Crystal record: Ga4Bi3N (Pm-3m)

This crystal was derived from GaN (Fm-3m) by replacing 75% of the N by As in an ordered pattern, then replacing As by Bi.

r2SCAN: meta-GGA DFT (VASP), gave the structure
PBEsol: plane-wave DFT (VASP), relaxed for itself
PET-OMat-S: machine-learned potential, relaxed for itself
LAK: meta-GGA DFT (VASP), relaxed for itself

Computing times, on virtual CPUs of a shared AMD EPYC server
Method | k-points | One run
r2SCAN (VASP) | 7×7×7 | 3.4 min on 2 CPUs
PBEsol (VASP) | 7×7×7 | 2.5 min on 1 CPU
LAK (VASP) | 7×7×7 | 3.5 min on 2 CPUs
PET-OMat-S | n/a | under 1 s on 1 CPU
One run is the wall time to compute the 8-atom cell from scratch, at fixed geometry with those k-points, plus any analysis of its bands, orbitals and charges, which differs between methods.

A machine-learned potential finds that this structure, once disturbed, distorts and gains at least 443 meV per atom. r2SCAN: This metal's shear constants change too much with the k-mesh or smearing to give. The density of states is a broadened average over interpolated bands, and can be 20% or more from the value at the Fermi level itself.

Property | r2SCAN | PBEsol | PET-OMat-S | LAK
Formation energy (eV/atom) | 0.690 | 0.619 | 0.611 | 0.771
Volume per atom (Å³) | 23.04 | 22.60 | 24.50 | 25.24
Bulk modulus (GPa) | 60 | 62 | 48 | n/a
Density of states at E_F (states/eV per atom) | 0.60 | 0.59 | n/a | 0.75
Shear modulus (GPa) | n/a | n/a | 17 | n/a
Highest phonon at Γ (cm⁻¹) | n/a | 179 | 158 | n/a

It has no band gap in r2SCAN, and the states at the Fermi level are mainly Bi p and N p. The hybrid HSE06 in the program VASP has no result, as it failed a test of convergence.

At 0 K, PBEsol finds it unstable, with imaginary vibration at the zone centre (down to 280i cm⁻¹). In r2SCAN it is unstable against its elements.

{"space_group": "Pm-3m (No. 221)", "abc_angstrom": [5.691, 5.691, 5.691], "angles": [90, 90, 90], "sites": [["Bi", "3d", 0, 0, 0.5], ["N", "1b", 0.5, 0.5, 0.5], ["Ga", "3c", 0, 0.5, 0.5], ["Ga", "1a", 0, 0, 0]]}